Relaxed structures: YSi2

Films of YSi2 with (10-11) faces were cut to different thicknesses. Each has the bulk's composition, and bare surfaces. The in-plane lattice was held at the bulk's, and all atoms relaxed.

The (10-11) surface of YSi2 (P6/mmm), 7.8 Å film, relaxed in r2SCAN:
9
Lattice="4.0724 0 0 -2.0362 5.3276 0 0 0 19.0938" pbc="T T F"
Si 0 4.763 6.383
Si 0 0.446 7.07
Y 2.036 2.638 7.057
Si 0 1.688 9.154
Y 0 4.813 9.547
Si 2.036 2.61 9.939
Y 0 1.66 12.037
Si 2.036 3.852 12.024
Si 0 4.863 12.711

The (10-11) surface of YSi2 (P6/mmm), 7.8 Å film, relaxed in PBEsol:
9
Lattice="4.0709 0 0 -2.0354 5.2501 0 0 0 19.0938" pbc="T T F"
Si 0 4.633 6.413
Si 0 0.397 7.091
Y 2.035 2.555 7.085
Si 0 1.661 9.148
Y 0 4.743 9.547
Si 2.035 2.575 9.946
Y 0 1.681 12.009
Si 2.035 3.838 12.003
Si 0 4.853 12.681

The (10-11) surface of YSi2 (P6/mmm), 10.4 Å film, relaxed in r2SCAN:
12
Lattice="4.0724 0 0 -2.0362 5.3276 0 0 0 21.7054" pbc="T T F"
Si 0 4.862 6.424
Si 0 0.585 7.037
Y 2.036 2.752 7.049
Si 0 1.751 9.15
Y 0 4.915 9.554
Si 2.036 2.695 9.887
Si 2.036 4.01 11.818
Y 0 1.79 12.152
Si 0 4.954 12.555
Si 2.036 0.792 14.668
Y 2.036 3.953 14.656
Si 0 1.842 15.282

The (10-11) surface of YSi2 (P6/mmm), 10.4 Å film, relaxed in PBEsol:
12
Lattice="4.0709 0 0 -2.0354 5.2501 0 0 0 21.7054" pbc="T T F"
Si 0 4.641 6.46
Si 0 0.424 7.094
Y 2.035 2.569 7.102
Si 0 1.679 9.146
Y 0 4.779 9.565
Si 2.035 2.589 9.933
Si 2.035 4.019 11.772
Y 0 1.828 12.14
Si 0 4.928 12.56
Si 2.035 0.933 14.612
Y 2.035 4.039 14.604
Si 0 1.966 15.245

The (10-11) surface of YSi2 (P6/mmm), 13.1 Å film, relaxed in r2SCAN:
15
Lattice="4.0724 0 0 -2.0362 5.3276 0 0 0 24.317" pbc="T T F"
Si 0 4.836 6.373
Y 2.036 2.689 7.047
Si 0 0.489 7.077
Si 0 1.769 9.108
Y 0 4.91 9.54
Si 2.036 2.669 9.915
Si 2.036 4.124 11.747
Y 0 1.892 12.159
Si 0 4.987 12.57
Si 2.036 1.115 14.402
Y 2.036 4.201 14.777
Si 0 2.014 15.209
Si 0 3.294 17.24
Y 2.036 1.095 17.27
Si 2.036 4.275 17.944

The (10-11) surface of YSi2 (P6/mmm), 13.1 Å film, relaxed in PBEsol:
15
Lattice="4.0709 0 0 -2.0354 5.2501 0 0 0 24.317" pbc="T T F"
Si 0 4.615 6.433
Si 0 0.343 7.144
Y 2.035 2.515 7.115
Si 0 1.676 9.137
Y 0 4.755 9.565
Si 2.035 2.542 9.971
Si 2.035 4.085 11.737
Y 0 1.864 12.159
Si 0 4.894 12.58
Si 2.035 1.187 14.346
Y 2.035 4.224 14.752
Si 0 2.053 15.18
Y 2.035 1.213 17.202
Si 0 3.385 17.173
Si 2.035 4.363 17.884

The (10-11) surface of YSi2 (P6/mmm), 15.7 Å film, relaxed in r2SCAN:
18
Lattice="4.0724 0 0 -2.0362 5.3276 0 0 0 26.9286" pbc="T T F"
Si 0 4.816 6.336
Si 0 0.481 7.036
Y 2.036 2.678 7.011
Si 0 1.773 9.068
Y 0 4.901 9.5
Si 2.036 2.642 9.901
Si 2.036 4.159 11.706
Y 0 1.913 12.131
Si 0 4.989 12.578
Si 2.036 1.201 14.351
Y 2.036 4.277 14.798
Si 0 2.031 15.222
Si 0 3.548 17.027
Y 2.036 1.289 17.429
Si 2.036 4.417 17.861
Si 0 0.381 19.892
Y 0 3.512 19.918
Si 2.036 1.374 20.592

The (10-11) surface of YSi2 (P6/mmm), 15.7 Å film, relaxed in PBEsol:
18
Lattice="4.0709 0 0 -2.0354 5.2501 0 0 0 26.9286" pbc="T T F"
Si 0 4.594 6.427
Si 0 0.349 7.111
Y 2.035 2.511 7.102
Si 0 1.664 9.125
Y 0 4.745 9.552
Si 2.035 2.523 9.971
Si 2.035 4.084 11.731
Y 0 1.864 12.155
Si 0 4.89 12.59
Si 2.035 1.21 14.339
Y 2.035 4.235 14.774
Si 0 2.015 15.198
Si 0 3.577 16.958
Y 2.035 1.355 17.377
Si 2.035 4.436 17.804
Si 0 0.5 19.818
Y 0 3.588 19.826
Si 2.035 1.505 20.501
